Relaxed structures: HfSe2

One point defect at a time was put into HfSe2: Se vacancy; Hf vacancy; H interstitial. The perfect cell has 27 atoms. Its lattice was held, and the atoms relaxed.

A neutral Hf vacancy in HfSe2 (P-3m1), 27-atom cell, relaxed in PBE+D3(BJ) (VASP):
{"group": "R-3m", "cell": {"a": 11.143, "c": 18.245}, "sites": [["Hf", "6c", 0, 0, 0.3333], ["Hf", "18f", 0, 0.3293, 0], ["Se", "18h", 0.1045, 0.5522, 0.5787], ["Se", "18h", 0.1107, 0.2215, 0.2469], ["Se", "18h", 0.1109, 0.2219, 0.5792]]}

A neutral H interstitial in HfSe2 (P-3m1), 27-atom cell, relaxed in PBE+D3(BJ) (VASP):
28
Lattice="0 6.4336 6.0818 -5.5717 3.2168 -6.0818 -5.5717 -3.2168 6.0818" pbc="T T T"
Se -9.268 1.038 -1.604
Se -5.561 1.049 -1.608
Se -1.849 1.025 -1.609
Se -7.427 4.278 -1.604
Se -3.699 4.258 -1.62
Se -5.556 7.478 -1.624
Hf -3.706 0.034 0.029
Hf -9.273 3.171 -0.013
Hf -5.561 3.181 -0.041
Hf -7.38 6.351 0.051
Se -7.408 2.108 1.566
Se -3.704 2.149 1.578
Se -5.549 5.325 1.579
H -2.26 4.008 4.262
Se -3.823 4.347 4.371
Se -5.549 1.042 4.472
Se -7.388 4.252 4.473
Hf -7.407 -0.032 6.036
Hf -9.269 3.185 6.042
Hf -5.57 3.146 6.109
Hf -11.125 6.406 6.07
Hf -7.416 6.393 6.067
Se -5.563 -1.104 7.65
Se -7.424 2.101 7.647
Se -9.271 5.317 7.648
Se -5.542 5.317 7.649
Se -1.857 5.325 7.634
Se -3.695 2.102 7.67
